Relaxed structures: Mg2Ti3AlS8

In Mg2Ti3AlS8, one Mg atom in 4 was replaced by Ag or Au. All runs used one cell of 28 atoms, in which the atoms and the lattice relaxed.

Ag substituting for Mg in Mg2Ti3AlS8 (R-3m), 1 in 4, spin-polarized, relaxed in r2SCAN:
28
Lattice="-7.2509 0 0 3.6255 -6.2795 0 3.6255 -2.0932 12.0715" pbc="T T T"
Mg -3.625 -2.093 0.837
S -3.625 -4.403 1.491
S -5.625 -0.938 1.491
S -1.625 -0.938 1.491
S 0 -4.186 1.679
Ti -1.828 -5.242 3.02
Ti 1.828 -5.242 3.02
Ti 0 -2.076 3.02
S 3.625 -6.279 4.309
S 0 -6.081 4.526
S -1.641 -3.239 4.526
S 1.641 -3.239 4.526
Mg -3.625 -2.093 5.341
Al 0 -4.186 6.028
Ag 3.625 -6.279 6.758
S -1.633 -5.129 7.596
S 1.633 -5.129 7.596
S 0 -2.301 7.596
S -3.625 -2.093 7.764
Ti 0 -6.184 9.037
Ti -1.73 -3.187 9.037
Ti 1.73 -3.187 9.037
S 1.65 -7.42 10.503
S 5.6 -7.42 10.503
S 0 -4.186 10.47
S 3.625 -3.999 10.503
Mg 3.625 -6.279 11.304
Al -3.625 -2.093 12.025

Ag substituting for Mg in Mg2Ti3AlS8 (R-3m), 1 in 4, spin-polarized, relaxed in PBEsol:
28
Lattice="-7.1021 0 0 3.551 -6.1506 0 3.551 -2.0502 12.1425" pbc="T T T"
Mg -3.551 -2.05 0.759
S -3.551 -4.303 1.53
S -5.502 -0.924 1.53
S -1.6 -0.924 1.53
S 0 -4.1 1.715
Ti -1.805 -5.142 3.043
Ti 1.805 -5.142 3.043
Ti 0 -2.016 3.043
S 3.551 -6.151 4.363
S 0 -5.964 4.518
S -1.614 -3.168 4.518
S 1.614 -3.168 4.518
Mg -3.551 -2.05 5.404
Al 0 -4.1 6.087
Ag 3.551 -6.151 6.755
S -1.609 -5.03 7.64
S 1.609 -5.03 7.64
S 0 -2.242 7.64
S -3.551 -2.05 7.806
Ti 0 -6.084 9.088
Ti -1.718 -3.109 9.088
Ti 1.718 -3.109 9.088
S 0 -4.1 10.49
S 1.618 -7.267 10.571
S 5.485 -7.267 10.571
S 3.551 -3.918 10.571
Mg 3.551 -6.151 11.439
Al -3.551 -2.05 12.084

Au substituting for Mg in Mg2Ti3AlS8 (R-3m), 1 in 4, spin-polarized, relaxed in r2SCAN:
28
Lattice="-7.239 0 0 3.6195 -6.2691 0 3.6195 -2.0897 12.0623" pbc="T T T"
Mg -3.619 -2.09 0.831
S -3.619 -4.396 1.492
S -5.617 -0.937 1.492
S -1.622 -0.937 1.492
S 0 -4.179 1.683
Ti -1.83 -5.236 3.023
Ti 1.83 -5.236 3.023
Ti 0 -2.066 3.023
S 3.619 -6.269 4.334
S 0 -6.075 4.52
S -1.641 -3.232 4.52
S 1.641 -3.232 4.52
Mg -3.619 -2.09 5.34
Al 0 -4.179 6.005
Au 3.619 -6.269 6.774
S -1.634 -5.123 7.581
S 1.634 -5.123 7.581
S 0 -2.292 7.581
S -3.619 -2.09 7.756
Ti 0 -6.18 9.027
Ti -1.732 -3.179 9.027
Ti 1.732 -3.179 9.027
S 1.649 -7.407 10.494
S 5.59 -7.407 10.494
S 0 -4.179 10.456
S 3.619 -3.994 10.494
Mg 3.619 -6.269 11.303
Al -3.619 -2.09 12.013

Au substituting for Mg in Mg2Ti3AlS8 (R-3m), 1 in 4, spin-polarized, relaxed in PBEsol:
28
Lattice="-7.0923 0 0 3.5461 -6.1421 0 3.5461 -2.0474 12.1416" pbc="T T T"
Mg -3.546 -2.047 0.756
S -3.546 -4.297 1.528
S -5.495 -0.922 1.528
S -1.598 -0.922 1.528
S 0 -4.095 1.73
Ti -1.819 -5.145 3.047
Ti 1.819 -5.145 3.047
Ti 0 -1.994 3.047
S 3.546 -6.142 4.388
S 0 -5.961 4.513
S -1.616 -3.162 4.513
S 1.616 -3.162 4.513
Mg -3.546 -2.047 5.413
Al 0 -4.095 6.06
Au 3.546 -6.142 6.759
S -1.607 -5.023 7.632
S 1.607 -5.023 7.632
S 0 -2.239 7.632
S -3.546 -2.047 7.81
Ti 0 -6.074 9.086
Ti -1.714 -3.105 9.086
Ti 1.714 -3.105 9.086
S 0 -4.095 10.489
S 1.62 -7.254 10.567
S 5.473 -7.254 10.567
S 3.546 -3.918 10.567
Mg 3.546 -6.142 11.457
Al -3.546 -2.047 12.074
